Relaxed structures: Al3Ni2

Shear strain was applied to Al3Ni2 between [1-100] and [0001]. The strain is the decrease of the right angle between them, in hundredths of a radian. Only the atoms relaxed in the strained cells.

Al3Ni2 (P-3m1), relaxed in rMS-RPBEl (VASP):
{"group": "P-3m1", "cell": {"a": 4.026, "c": 4.893}, "sites": [["Al", "1a", 0, 0, 0], ["Al", "2d", "1/3", "2/3", 0.648], ["Ni", "2d", "1/3", "2/3", 0.1454]]}

Al3Ni2 (P-3m1), relaxed in AM05 (SIESTA):
{"group": "P-3m1", "cell": {"a": 4.005, "c": 4.871}, "sites": [["Al", "1a", 0, 0, 0], ["Al", "2d", "1/3", "2/3", 0.6472], ["Ni", "2d", "1/3", "2/3", 0.145]]}

Al3Ni2 (P-3m1), +0.75% shear strain between [1-100] and [0001], relaxed in r2SCAN (VASP):
{"group": "C2/m", "cell": {"a": 6.933, "b": 4.003, "c": 4.861, "beta": 90.43}, "sites": [["Al", "2a", 0, 0, 0], ["Al", "4i", 0.1665, 0.5, 0.6485], ["Ni", "4i", 0.1669, 0.5, 0.1464]]}

Al3Ni2 (P-3m1), +0.75% shear strain between [1-100] and [0001], relaxed in PBEsol (VASP):
{"group": "C2/m", "cell": {"a": 6.934, "b": 4.003, "c": 4.861, "beta": 90.43}, "sites": [["Al", "2a", 0, 0, 0], ["Al", "4i", 0.1665, 0.5, 0.6479], ["Ni", "4i", 0.1669, 0.5, 0.1456]]}

Al3Ni2 (P-3m1), +0.75% shear strain between [1-100] and [0001], relaxed in rMS-RPBEl (VASP):
{"group": "C2/m", "cell": {"a": 6.973, "b": 4.026, "c": 4.893, "beta": 90.43}, "sites": [["Al", "2a", 0, 0, 0], ["Al", "4i", 0.1665, 0.5, 0.648], ["Ni", "4i", 0.1669, 0.5, 0.1453]]}

Al3Ni2 (P-3m1), +0.75% shear strain between [1-100] and [0001], relaxed in AM05 (SIESTA):
{"group": "C2/m", "cell": {"a": 6.936, "b": 4.005, "c": 4.871, "beta": 90.43}, "sites": [["Al", "2a", 0, 0, 0], ["Al", "4i", 0.1666, 0.5, 0.6472], ["Ni", "4i", 0.1668, 0.5, 0.145]]}

Al3Ni2 (P-3m1), +1.5% shear strain between [1-100] and [0001], relaxed in r2SCAN (VASP):
{"group": "C2/m", "cell": {"a": 6.933, "b": 4.003, "c": 4.861, "beta": 90.86}, "sites": [["Al", "2a", 0, 0, 0], ["Al", "4i", 0.1664, 0.5, 0.6485], ["Ni", "4i", 0.1671, 0.5, 0.1464]]}

Al3Ni2 (P-3m1), +1.5% shear strain between [1-100] and [0001], relaxed in PBEsol (VASP):
{"group": "C2/m", "cell": {"a": 6.934, "b": 4.003, "c": 4.862, "beta": 90.86}, "sites": [["Al", "2a", 0, 0, 0], ["Al", "4i", 0.1664, 0.5, 0.6479], ["Ni", "4i", 0.1671, 0.5, 0.1456]]}

Al3Ni2 (P-3m1), +1.5% shear strain between [1-100] and [0001], relaxed in rMS-RPBEl (VASP):
{"group": "C2/m", "cell": {"a": 6.973, "b": 4.026, "c": 4.893, "beta": 90.86}, "sites": [["Al", "2a", 0, 0, 0], ["Al", "4i", 0.1663, 0.5, 0.648], ["Ni", "4i", 0.1672, 0.5, 0.1453]]}

Al3Ni2 (P-3m1), +1.5% shear strain between [1-100] and [0001], relaxed in AM05 (SIESTA):
{"group": "C2/m", "cell": {"a": 6.937, "b": 4.005, "c": 4.872, "beta": 90.86}, "sites": [["Al", "2a", 0, 0, 0], ["Al", "4i", 0.1665, 0.5, 0.6472], ["Ni", "4i", 0.167, 0.5, 0.145]]}

Al3Ni2 (P-3m1), +2.25% shear strain between [1-100] and [0001], relaxed in r2SCAN (VASP):
{"group": "C2/m", "cell": {"a": 6.933, "b": 4.003, "c": 4.861, "beta": 91.29}, "sites": [["Al", "2a", 0, 0, 0], ["Al", "4i", 0.1664, 0.5, 0.6485], ["Ni", "4i", 0.1673, 0.5, 0.1464]]}

Al3Ni2 (P-3m1), +2.25% shear strain between [1-100] and [0001], relaxed in PBEsol (VASP):
{"group": "C2/m", "cell": {"a": 6.934, "b": 4.003, "c": 4.862, "beta": 91.29}, "sites": [["Al", "2a", 0, 0, 0], ["Al", "4i", 0.1663, 0.5, 0.6479], ["Ni", "4i", 0.1674, 0.5, 0.1456]]}

Al3Ni2 (P-3m1), +2.25% shear strain between [1-100] and [0001], relaxed in rMS-RPBEl (VASP):
{"group": "C2/m", "cell": {"a": 6.973, "b": 4.026, "c": 4.893, "beta": 91.29}, "sites": [["Al", "2a", 0, 0, 0], ["Al", "4i", 0.1662, 0.5, 0.648], ["Ni", "4i", 0.1674, 0.5, 0.1453]]}

Al3Ni2 (P-3m1), +2.25% shear strain between [1-100] and [0001], relaxed in AM05 (SIESTA):
{"group": "C2/m", "cell": {"a": 6.937, "b": 4.005, "c": 4.872, "beta": 91.29}, "sites": [["Al", "2a", 0, 0, 0], ["Al", "4i", 0.1664, 0.5, 0.6473], ["Ni", "4i", 0.1673, 0.5, 0.1451]]}
